Computed properties of CaBiI (Fmmm)

CaBiI was modelled from BaSbBr (Fmmm; itself made from BaTe2 by substitution) by replacing Ba by Ca, then replacing Br by I, then replacing Sb by Bi.

How was it computed?
PBE: plane-wave DFT (VASP), gave the structure
PET-OMat-S: machine-learned potential, relaxed for itself

Computing times, on virtual CPUs of a shared server
Method | k-points | One run
PBE (VASP) | 7×7×7 | 2.8 min on 2 CPUs
PET-OMat-S | n/a | under 1 s on 1 CPU
One run is the wall time to compute the 6-atom cell from scratch, at fixed geometry with those k-points, plus any analysis of its bands, orbitals and charges, which differs between methods.

A machine-learned potential finds that this structure, once disturbed, distorts and gains at least 29 meV per atom. The density of states is a broadened average over interpolated bands, and can be 20% or more from the value at the Fermi level itself. The formation energy's elemental references include the I2 molecule.

Where are the atoms?
The crystal is orthorhombic (Fmmm). Its primitive cell in extended XYZ format, in Å:
6
Lattice="0 5.9837 4.8374 3.5914 0 4.8374 3.5914 5.9837 0" pbc="T T T"
I 3.591 9.989 4.837
I 3.591 1.979 4.837
Bi 3.591 5.984 3.287
Bi 3.591 5.984 6.388
Ca 5.387 8.976 7.256
Ca 1.796 2.992 2.419

What does the calculation predict?
Property | Method and value
Formation energy (eV/atom) | PBE gives −0.863, PET-OMat-S gives −0.857
Volume per atom (Å³) | PBE gives 34.65, PET-OMat-S gives 34.94
Density of states at E_F (states/eV per atom) | PBE gives 0.30

It has no band gap in PBE, and the states at the Fermi level are mainly Bi p.

What is known of its stability?
At 0 K, PET-OMat-S finds almost no stiffness against one strain.